Relaxed structures: Ca2GeP2

In Ca2GeP2, every P atom was replaced by As or Sb. Each began in the structure of Ca2GeP2, and the atoms and the lattice relaxed within its symmetry.

Ca2GeP2 (Cmc21), relaxed in HSE06 (VASP):
{"group": "Cmc2_1", "cell": {"a": 3.801, "b": 19.094, "c": 6.208}, "sites": [["Ca", "4a", 0, 0.0356, 0.5014], ["Ca", "4a", 0, 0.195, 0.796], ["Ge", "4a", 0, 0.3879, 0.6937], ["P", "4a", 0, 0.1871, 0.2801], ["P", "4a", 0, 0.4192, 0.326]]}

Ca2GeP2 (Cmc21), relaxed in PBEsol (VASP):
{"group": "Cmc2_1", "cell": {"a": 3.798, "b": 18.731, "c": 6.138}, "sites": [["Ca", "4a", 0, 0.0351, 0.0015], ["Ca", "4a", 0, 0.1953, 0.7006], ["Ge", "4a", 0, 0.3889, 0.8071], ["P", "4a", 0, 0.187, 0.2139], ["P", "4a", 0, 0.4197, 0.1797]]}

Ca2GeAs2 (Cmc21), relaxed in r2SCAN (VASP):
{"group": "Cmc2_1", "cell": {"a": 3.962, "b": 19.431, "c": 6.346}, "sites": [["As", "4a", 0, 0.1887, 0.2121], ["As", "4a", 0, 0.4215, 0.1796], ["Ca", "4a", 0, 0.0378, 0.0097], ["Ca", "4a", 0, 0.1938, 0.6977], ["Ge", "4a", 0, 0.3892, 0.8036]]}

Ca2GeSb2 (Cmc21), relaxed in PBEsol (VASP):
{"group": "Cmc2_1", "cell": {"a": 4.247, "b": 20.264, "c": 6.541}, "sites": [["Ca", "4a", 0, 0.0406, 0.0314], ["Ca", "4a", 0, 0.1897, 0.6919], ["Ge", "4a", 0, 0.3902, 0.7924], ["Sb", "4a", 0, 0.192, 0.1988], ["Sb", "4a", 0, 0.4274, 0.1883]]}

Ca2GeSb2 (Cmc21), relaxed in r2SCAN (VASP):
{"group": "Cmc2_1", "cell": {"a": 4.254, "b": 20.689, "c": 6.64}, "sites": [["Ca", "4a", 0, 0.0417, 0.4705], ["Ca", "4a", 0, 0.1897, 0.8053], ["Ge", "4a", 0, 0.3891, 0.7064], ["Sb", "4a", 0, 0.1915, 0.297], ["Sb", "4a", 0, 0.4267, 0.3179]]}

Ca2GeAs2 (Cmc21), held on the lattice of Ca2GeP2, relaxed in HSE06 (VASP):
{"group": "Cmc2_1", "cell": {"a": 3.801, "b": 19.093, "c": 6.208}, "sites": [["As", "4a", 0, 0.1891, 0.2091], ["As", "4a", 0, 0.4208, 0.1822], ["Ca", "4a", 0, 0.0343, 0.0082], ["Ca", "4a", 0, 0.1939, 0.7017], ["Ge", "4a", 0, 0.3895, 0.8015]]}

Ca2GeAs2 (Cmc21), held on the lattice of Ca2GeP2, relaxed in PBEsol (VASP):
{"group": "Cmc2_1", "cell": {"a": 3.798, "b": 18.731, "c": 6.138}, "sites": [["As", "4a", 0, 0.1889, 0.2024], ["As", "4a", 0, 0.4207, 0.1899], ["Ca", "4a", 0, 0.0333, 0.0112], ["Ca", "4a", 0, 0.1943, 0.6966], ["Ge", "4a", 0, 0.3911, 0.8028]]}

Ca2GeAs2 (Cmc21), held on the lattice of Ca2GeP2, relaxed in r2SCAN (VASP):
{"group": "Cmc2_1", "cell": {"a": 3.817, "b": 19.014, "c": 6.209}, "sites": [["As", "4a", 0, 0.189, 0.2079], ["As", "4a", 0, 0.4207, 0.1833], ["Ca", "4a", 0, 0.0344, 0.0094], ["Ca", "4a", 0, 0.1942, 0.6999], ["Ge", "4a", 0, 0.3899, 0.8024]]}
